Magnetic moments of NiI3O9 (P3)

The starting structure is that of AlI3O9 (P63), with Al replaced by Ni.

Method
VASP relaxed the atoms and the lattice in PBE+U, with PBE PAW potentials (O, Ni_pv, I), a 520 eV cutoff, Gaussian smearing of 0.05 eV, U = 6.2 eV on Ni d and 3×3×5 k-points along the computed cell's own vectors. r2SCAN was run once at that geometry, with no U, from the same starting spins. The spins are collinear and spin–orbit coupling is left out, so no moment has an orbital part. An atom's moment is the part within a sphere round it, so the atoms' moments needn't add up to the cell's. In a test, such moments on V to Ni lay typically 0.2 to 0.4 μB from measured ordered moments. In a test, a search of spin orders like the one below ended with antiparallel spins for three in four known antiferromagnets, and with parallel ones for seven in eight ferromagnets.

Computing times, on virtual CPUs of a shared server
Method | k-points | Work | Runs | Total CPU time
PBE+U (VASP) | 3×3×5 | 1 cell of 26 atoms, relaxed | 24 | 14 h
r2SCAN (VASP) | 3×3×5 | 1 cell of 26 atoms, fixed geometry | 1 | 1.8 h
A total includes any relaxation, mostly from another method's geometry, and further runs for band edges, spin states, other properties or references, whose cells and meshes can differ.

In a metal, r2SCAN tends to overstate moments. The PBE+U formation energy is against the pure elements, each relaxed by the same method but with no U on Ni. It includes the fitted corrections of Wang et al. (2021) that the Materials Project uses: −0.687 eV for each O and −2.541 eV for each Ni. In a test on known compounds, such values lay typically 0.05 eV per atom from measured enthalpies, and over 0.18 in one case of ten. It doesn't show whether the crystal is stable against other compounds.

Structure
The crystal is trigonal (P3). Its 26-atom cell in fractional coordinates:
a, b, c = 9.228, 9.228, 5.32 Å; α, β, γ = 90°, 90°, 120°
O 0.5513 0.4249 0.3812
O 0.8039 0.2783 0.8198
O 0.4743 0.1961 0.8198
O 0.7217 0.5257 0.8198
O 0.1879 0.7222 0.3379
O 0.2778 0.4657 0.3379
O 0.1193 0.5521 0.889
O 0.1608 0.9354 0.9454
O 0.9251 0.775 0.4468
O 0.5751 0.1265 0.3812
O 0.0646 0.2254 0.9454
O 0.4328 0.8807 0.889
O 0.8735 0.4487 0.3812
O 0.7746 0.8392 0.9454
O 0.5343 0.8121 0.3379
O 0.225 0.1501 0.4468
O 0.4479 0.5672 0.889
O 0.8499 0.0749 0.4468
Ni 0.6667 0.3333 0.5899
Ni 0.3333 0.6667 0.1067
I 0.3238 0.9769 0.72
I 0.6846 0.0241 0.2203
I 0.3395 0.3154 0.2203
I 0.653 0.6762 0.72
I 0.9759 0.6605 0.2203
I 0.0231 0.347 0.72

Spin moments in μB, in the same order of atoms:
PBE+U: 0.11 0.12 0.12 0.12 0.05 0.05 0.04 0.06 0.05 0.11 0.06 0.04 0.11 0.06 0.05 0.05 0.04 0.05 2.15 −1.73 0.01 0.00 0.00 0.01 0.00 0.01
r2SCAN: 0.04 0.04 0.04 0.04 0.08 0.08 0.05 0.02 0.02 0.04 0.02 0.05 0.04 0.02 0.08 0.02 0.05 0.02 −0.74 1.78 0.00 0.00 0.00 0.00 0.00 0.00

Results
Net spin moment of the 26-atom cell: PBE+U gives 1.99 μB, r2SCAN gives 1.89 μB
Formation energy: PBE+U gives −0.795 eV/atom
Volume: PBE+U gives 15.09 Å³ per atom

In PBE+U the state given has antiparallel spins that don't cancel, and no gap or one of under 0.1 eV. Its spins started with sizes of 3 μB on Ni. The crystal was first relaxed from a start with parallel spins, and one other pattern of signs was then tried at that geometry. That lay 36 meV per atom of Ni below the first state, so it was relaxed in its turn and is the one given. The first had parallel spins, with a net moment of 5.99 μB for this cell. An order that wasn't tried may lie lower. The relaxation kept the symmetry of the atoms and their starting spins. Any distortions of under 0.02 Å were then averaged out. The crystal started in the space group P63 and ended in P3. That change may belong to this one state at 0 K, and need not be seen in a sample. r2SCAN reached another spin state than PBE+U did.